Pb4SnS2Se3 (R3m)

The starting structure is that of Pb4SnS4Te (R3m), with half of the S replaced by Se and Te replaced by Se in one ordered arrangement.

Structure relaxed by r2SCAN in the program VASP. Also run on that structure: the hybrid HSE06 (VASP). Relaxed separately: PBEsol (VASP) and the machine-learned potential PET-OMat-S.

Computing times, on virtual CPUs of a shared Intel Xeon server
Method | k-points | One run
r2SCAN (VASP) | 9×9×9 | 3.7 min on 8 CPUs
PBEsol (VASP) | 9×9×9 | 2.8 min on 6 CPUs
HSE06 (VASP) | 5×5×5 | 85 min on 16 CPUs
PET-OMat-S | n/a | under 1 s on 1 CPU
One run is the wall time to compute the 10-atom cell from scratch, at fixed geometry with those k-points, plus any analysis of its bands, orbitals and charges, which differs between methods.

Spin-orbit coupling is left out of the properties listed below, though the crystal holds Pb. The formation energy's elemental references include the S8 molecule.

Trigonal, R3m (No. 160, hexagonal axes), with a = 4.288 Å, c = 52.530 Å
S 3a (0, 0, 0.6987), 3a (0, 0, 0.9019)
Se 3a (0, 0, 0.0990), 3a (0, 0, 0.5016), 3a (0, 0, 0.2983)
Sn 3a (0, 0, 0.5990)
Pb 3a (0, 0, 0.0001), 3a (0, 0, 0.3978), 3a (0, 0, 0.8005), 3a (0, 0, 0.2031)

Sn has 3 S at 2.95 and 3 Se at 3.01 Å.

At 0 K, PET-OMat-S finds a vibration that is very soft or unstable.

Property | Method and value
Band gap (eV) | r2SCAN gives 0.42, HSE06 gives 0.58, PBEsol gives 0.00
Formation energy (eV/atom) | r2SCAN gives −0.618, PBEsol gives −0.521, PET-OMat-S gives −0.530
Volume per atom (Å³) | r2SCAN gives 27.88, PBEsol gives 26.87, PET-OMat-S gives 28.38

In r2SCAN the valence edge is mainly Se p, Pb s and S p. HLE16 in the program VASP disagrees on the band gap, giving 1.23 eV.